Relaxed structures: InScN2

One point defect at a time was put into InScN2: N vacancy (site 3 of 6); Sc vacancy (site 2 of 3); N interstitial. The perfect cell has 36 atoms. Its lattice was held, and the atoms relaxed.

InScN2 (Cm), relaxed in r2SCAN:
{"group": "Cm", "cell": {"a": 12.534, "b": 3.551, "c": 8.254, "beta": 102.86}, "sites": [["In", "2a", 0.0584, 0.5, 0.1103], ["In", "2a", 0.1141, 0.5, 0.722], ["In", "2a", 0.4424, 0.5, 0.3894], ["N", "2a", 0.0963, 0, 0.5688], ["N", "2a", 0.1559, 0, 0.1842], ["N", "2a", 0.266, 0.5, 0.9087], ["N", "2a", 0.3106, 0.5, 0.5223], ["N", "2a", 0.4232, 0, 0.2376], ["N", "2a", 0.478, 0, 0.8493], ["Sc", "2a", 0.2244, 0, 0.4422], ["Sc", "2a", 0.2802, 0, 0.0499], ["Sc", "2a", 0.3905, 0.5, 0.7753]]}

A neutral N vacancy (site 3 of 6) in InScN2 (Cm), 36-atom cell, spin-polarized, relaxed in r2SCAN:
35
Lattice="6.2663 -5.3266 0.091 -6.2663 -5.3266 -0.091 1.9535 0 -8.0192" pbc="T T T"
N -1.613 -5.339 -7.334
N 4.711 -7.102 -7.218
N 4.653 -3.538 -7.243
N 1.912 -8.879 -6.785
N 1.912 -5.325 -6.785
Sc -3.429 -5.299 -6.303
Sc 2.897 -7.102 -6.184
Sc 2.837 -3.578 -6.212
In -0.071 -8.867 -5.802
In -0.071 -5.337 -5.802
In 0.109 -1.776 -5.842
N -0.135 -7.102 -4.563
N -0.125 -3.564 -4.582
N 6.142 -5.313 -4.491
N -2.876 -5.306 -4.298
N 3.391 -3.571 -4.207
N 3.372 -7.102 -4.144
Sc -1.997 -7.102 -3.581
Sc -1.953 -3.534 -3.574
Sc 4.313 -5.344 -3.483
In -4.795 -5.31 -3.234
In 1.462 -7.102 -3.111
In 1.471 -3.567 -3.143
N 1.503 -1.776 -1.977
N 1.453 -8.877 -1.888
N 1.453 -5.327 -1.888
N -1.57 -7.102 -1.504
N -1.559 -3.521 -1.485
N 4.707 -5.356 -1.394
In -0.494 -8.889 -0.901
In -0.494 -5.316 -0.901
In -0.396 -1.776 -0.763
Sc -3.419 -7.102 -0.482
Sc 2.878 -5.339 -0.352
Sc -3.388 -3.538 -0.443

A neutral N vacancy (site 3 of 6) in InScN2 (Cm), 36-atom cell, spin-polarized, relaxed in PBEsol:
35
Lattice="6.2299 -5.3081 0.0929 -6.2299 -5.3081 -0.0929 1.9394 0 -7.9879" pbc="T T T"
N -1.615 -5.323 -7.309
N 4.674 -7.077 -7.195
N 4.614 -3.524 -7.217
N 1.904 -8.847 -6.757
N 1.904 -5.308 -6.757
Sc -3.417 -5.283 -6.277
Sc 2.877 -7.077 -6.158
Sc 2.813 -3.564 -6.184
In -0.077 -8.837 -5.781
In -0.077 -5.318 -5.781
In 0.103 -1.769 -5.83
N -0.122 -3.547 -4.568
N -0.137 -7.077 -4.544
N 6.108 -5.3 -4.475
N -2.848 -5.287 -4.287
N 3.382 -3.56 -4.194
N 3.363 -7.077 -4.131
Sc -1.988 -7.077 -3.568
Sc -1.943 -3.522 -3.56
Sc 4.287 -5.325 -3.467
In -4.763 -5.295 -3.223
In 1.458 -7.077 -3.1
In 1.467 -3.552 -3.13
N 1.492 -1.769 -1.957
N 1.451 -8.848 -1.881
N 1.451 -5.307 -1.881
N -1.564 -7.077 -1.5
N -1.556 -3.507 -1.48
N 4.673 -5.339 -1.387
In -0.492 -8.859 -0.897
In -0.492 -5.296 -0.897
In -0.402 -1.769 -0.753
Sc -3.397 -7.077 -0.475
Sc -3.373 -3.528 -0.438
Sc 2.857 -5.318 -0.345

A neutral Sc vacancy (site 2 of 3) in InScN2 (Cm), 36-atom cell, spin-polarized, relaxed in r2SCAN:
35
Lattice="6.2663 -5.3266 0.091 -6.2663 -5.3266 -0.091 1.9535 0 -8.0192" pbc="T T T"
N -1.284 -5.327 -7.458
N 4.703 -7.089 -7.229
N 4.703 -3.564 -7.229
N 1.814 -8.687 -6.898
N 1.814 -1.966 -6.898
N 1.952 -5.327 -6.781
Sc 2.916 -7.069 -6.162
Sc 2.916 -3.585 -6.162
In -0.022 -8.908 -5.797
In -0.026 -5.327 -5.755
In -0.022 -1.745 -5.797
N -0.074 -7.126 -4.575
N -0.074 -3.527 -4.575
N 6.15 -5.327 -4.472
N 3.384 -7.084 -4.125
N -2.791 -5.327 -4.086
N 3.384 -3.57 -4.125
Sc -1.924 -7.135 -3.593
Sc -1.924 -3.518 -3.593
Sc 4.303 -5.327 -3.479
In -4.752 -5.327 -3.271
In 1.474 -7.099 -3.09
In 1.474 -3.554 -3.09
N 1.423 -8.898 -1.913
N 1.377 -5.327 -1.868
N 1.423 -1.755 -1.913
N -1.601 -7.125 -1.512
N -1.601 -3.529 -1.512
N 4.631 -5.327 -1.411
In -0.517 -8.909 -0.963
In -0.517 -1.744 -0.963
In -0.571 -5.327 -0.858
Sc -3.424 -7.129 -0.459
Sc -3.424 -3.524 -0.459
Sc 2.817 -5.327 -0.348

A neutral Sc vacancy (site 2 of 3) in InScN2 (Cm), 36-atom cell, spin-polarized, relaxed in PBEsol:
35
Lattice="6.2299 -5.3081 0.0929 -6.2299 -5.3081 -0.0929 1.9394 0 -7.9879" pbc="T T T"
N -1.229 -5.308 -7.463
N 4.674 -7.061 -7.2
N 4.674 -3.555 -7.2
N 1.84 -8.671 -6.867
N 1.84 -1.946 -6.867
N 1.945 -5.308 -6.758
Sc 2.894 -7.05 -6.137
Sc 2.894 -3.566 -6.137
In 0.003 -8.879 -5.791
In 0.003 -1.737 -5.791
In -0.025 -5.308 -5.73
N -0.079 -7.105 -4.56
N -0.079 -3.511 -4.56
N 6.113 -5.308 -4.458
N 3.36 -7.055 -4.106
N -2.769 -5.308 -4.06
N 3.36 -3.561 -4.106
Sc -1.92 -7.119 -3.58
Sc -1.92 -3.498 -3.58
Sc 4.276 -5.308 -3.467
In -4.726 -5.308 -3.262
In 1.458 -7.072 -3.071
In 1.458 -3.544 -3.071
N 1.411 -8.869 -1.905
N 1.345 -5.308 -1.85
N 1.411 -1.747 -1.905
N -1.605 -7.113 -1.515
N -1.605 -3.503 -1.515
N 4.59 -5.308 -1.406
In -0.522 -8.883 -0.941
In -0.522 -1.733 -0.941
In -0.607 -5.308 -0.846
Sc -3.413 -7.11 -0.455
Sc -3.413 -3.506 -0.455
Sc 2.787 -5.308 -0.341

A neutral N interstitial in InScN2 (Cm), 36-atom cell, spin-polarized, relaxed in r2SCAN:
37
Lattice="6.2663 -5.3266 0.091 -6.2663 -5.3266 -0.091 1.9535 0 -8.0192" pbc="T T T"
N -1.836 -5.438 -7.663
N 4.756 -7.041 -7.243
N 4.746 -3.567 -7.222
N 1.925 -8.889 -6.764
N 1.997 -5.355 -6.789
N -1.472 -4.588 -6.69
N 1.921 -1.84 -6.744
Sc 2.96 -7.15 -6.193
Sc -3.418 -5.34 -6.195
Sc 2.946 -3.561 -6.176
In 0 -8.887 -5.781
In -0.012 -1.813 -5.774
In 0.244 -5.274 -5.571
N -0.054 -7.107 -4.553
N 6.226 -5.338 -4.469
N -0.01 -3.508 -4.436
N 3.44 -7.133 -4.143
N -2.872 -5.382 -4.147
N 3.457 -3.583 -4.128
Sc -1.903 -7.124 -3.561
Sc -1.908 -3.597 -3.578
Sc 4.383 -5.36 -3.48
In 1.539 -7.131 -3.087
In -4.768 -5.345 -3.137
In 1.574 -3.563 -3.044
N 1.454 -8.873 -1.873
N 1.474 -5.358 -1.866
N 1.429 -1.809 -1.87
N -1.53 -7.133 -1.491
N -1.522 -3.574 -1.5
N 4.739 -5.349 -1.401
In -0.458 -8.905 -0.857
In -0.468 -5.353 -0.881
In -0.473 -1.796 -0.833
Sc -3.388 -7.216 -0.534
Sc -3.321 -3.48 -0.486
Sc 2.914 -5.323 -0.349

A neutral N interstitial in InScN2 (Cm), 36-atom cell, spin-polarized, relaxed in PBEsol:
37
Lattice="6.2299 -5.3081 0.0929 -6.2299 -5.3081 -0.0929 1.9394 0 -7.9879" pbc="T T T"
N -1.827 -5.411 -7.628
N 4.725 -7.02 -7.216
N 4.713 -3.556 -7.195
N 1.995 -5.339 -6.766
N 1.916 -8.858 -6.739
N -1.469 -4.562 -6.658
N 1.916 -1.836 -6.721
Sc 2.942 -7.129 -6.168
Sc -3.407 -5.322 -6.171
Sc 2.928 -3.551 -6.151
In -0.005 -8.856 -5.757
In -0.014 -1.809 -5.753
In 0.247 -5.253 -5.546
N -0.057 -7.082 -4.534
N 6.189 -5.322 -4.45
N -0.01 -3.492 -4.413
N 3.426 -7.109 -4.13
N -2.849 -5.364 -4.14
N 3.445 -3.572 -4.116
Sc -1.901 -3.586 -3.569
Sc -1.896 -7.1 -3.547
Sc 4.355 -5.344 -3.467
In 1.534 -7.107 -3.076
In -4.737 -5.326 -3.127
In 1.574 -3.55 -3.027
N 1.444 -8.845 -1.864
N 1.468 -5.342 -1.857
N 1.42 -1.799 -1.861
N -1.531 -7.107 -1.487
N -1.518 -3.563 -1.503
N 4.703 -5.331 -1.398
In -0.465 -8.873 -0.854
In -0.471 -5.336 -0.879
In -0.478 -1.792 -0.831
Sc -3.376 -7.185 -0.524
Sc -3.304 -3.468 -0.487
Sc 2.894 -5.304 -0.343
